Relaxed structures: SrMoO4

In SrMoO4, one Sr atom in 4 was replaced by Cd, Ce or Er. All runs used one cell of 24 atoms, in which the atoms and the lattice relaxed.

SrMoO4 (I41/a), relaxed in PBEsol (our DFT code):
{"group": "I4_1/a", "origin": 2, "cell": {"a": 5.382, "c": 11.9}, "sites": [["Mo", "4b", 0, 0.25, 0.625], ["O", "16f", 0.1396, 0.4871, 0.7072], ["Sr", "4a", 0, 0.25, 0.125]]}

Cd substituting for Sr in SrMoO4 (I41/a), 1 in 4, relaxed in PBEsol (our DFT code):
24
Lattice="-2.6608 -2.6629 -5.8292 2.6608 2.6629 -5.8292 5.3314 -5.3356 0" pbc="T T T"
O 3.913 -4.555 -9.745
O 1.384 -0.812 -9.673
Sr 5.329 -2.67 -8.737
Mo 2.663 -0.002 -8.733
O 3.463 -6.622 -7.816
O 1.874 -4.044 -7.816
O 3.457 -1.234 -7.738
O 1.869 1.229 -7.738
O 0.729 -1.317 -6.853
O 4.565 -4.099 -6.78
Mo -0.018 -5.29 -5.832
Sr 2.652 -2.649 -5.828
Mo 0.023 -0.04 -5.832
Sr 2.674 2.644 -5.828
O 4.096 -6.141 -4.841
O 1.24 -4.525 -4.841
O 4.016 -0.694 -4.843
O 1.311 0.69 -4.843
O 4.084 -3.448 -3.915
O 1.281 -1.855 -3.844
Mo 5.329 -2.67 -2.925
Cd 2.663 -0.002 -2.923
O 3.432 -3.904 -0.951
O 1.937 -1.351 -1.024

Cd substituting for Sr in SrMoO4 (I41/a), 1 in 4, relaxed in r2SCAN (VASP):
24
Lattice="-2.6778 -2.6798 -5.8756 2.6778 2.6798 -5.8756 5.3658 -5.3699 0" pbc="T T T"
O 3.934 -4.592 -9.815
O 1.397 -0.811 -9.741
Sr 5.363 -2.687 -8.806
Mo 2.68 -0.003 -8.802
O 3.479 -6.661 -7.887
O 1.892 -4.073 -7.887
O 3.473 -1.237 -7.807
O 1.888 1.232 -7.807
O 0.727 -1.322 -6.901
O 4.602 -4.131 -6.828
Mo -0.019 -5.324 -5.879
Sr 2.67 -2.667 -5.875
Mo 0.024 -0.041 -5.879
Sr 2.691 2.662 -5.875
O 4.129 -6.173 -4.886
O 1.242 -4.561 -4.886
O 4.045 -0.691 -4.889
O 1.316 0.686 -4.889
O 4.115 -3.463 -3.94
O 1.286 -1.874 -3.866
Mo 5.363 -2.687 -2.949
Cd 2.68 -0.003 -2.944
O 3.446 -3.924 -0.952
O 1.956 -1.363 -1.025

Ce substituting for Sr in SrMoO4 (I41/a), 1 in 4, spin-polarized, relaxed in PBEsol (our DFT code):
24
Lattice="-2.6747 -2.6771 -5.8594 2.6747 2.6771 -5.8594 5.3527 -5.3576 0" pbc="T T T"
O 3.94 -4.563 -9.77
O 1.335 -0.841 -9.671
Sr 5.352 -2.68 -8.782
Mo 2.676 -0.001 -8.78
O 3.512 -6.706 -7.914
O 1.843 -4.008 -7.914
O 3.478 -1.253 -7.799
O 1.873 1.251 -7.799
O 0.745 -1.33 -6.859
O 4.547 -4.143 -6.833
Sr 2.678 -8.025 -5.86
Mo -0.015 -5.329 -5.862
Sr 2.677 -2.689 -5.86
Mo 0.017 -0.027 -5.862
O 4.135 -6.181 -4.863
O 1.22 -4.533 -4.863
O 4.032 -0.728 -4.882
O 1.319 0.726 -4.882
O 4.089 -3.473 -3.911
O 1.341 -1.838 -3.812
Mo 5.352 -2.68 -2.937
Ce 2.676 -0.001 -2.938
O 3.482 -3.894 -0.973
O 1.931 -1.349 -1

Ce substituting for Sr in SrMoO4 (I41/a), 1 in 4, spin-polarized, relaxed in r2SCAN (VASP):
24
Lattice="-2.698 -2.6988 -5.9255 2.698 2.6988 -5.9255 5.3942 -5.3958 0" pbc="T T T"
O 3.976 -4.605 -9.865
O 1.362 -0.828 -9.795
Sr 5.395 -2.697 -8.883
Mo 2.698 0 -8.883
O 3.525 -6.748 -7.993
O 1.869 -4.045 -7.993
O 3.491 -1.264 -7.902
O 1.904 1.265 -7.902
O 4.611 -4.169 -6.892
O 0.751 -1.328 -6.917
Sr 2.685 -8.08 -5.926
Mo -0.017 -5.368 -5.925
Sr 2.708 -2.712 -5.926
Mo 0.017 -0.029 -5.925
O 4.076 -0.727 -4.954
O 1.319 0.728 -4.954
O 4.159 -6.203 -4.937
O 1.235 -4.59 -4.937
O 4.115 -3.489 -3.939
O 1.335 -1.87 -3.87
Mo 5.395 -2.697 -2.969
Ce 2.698 0 -2.966
O 3.48 -3.925 -0.967
O 1.946 -1.37 -0.992
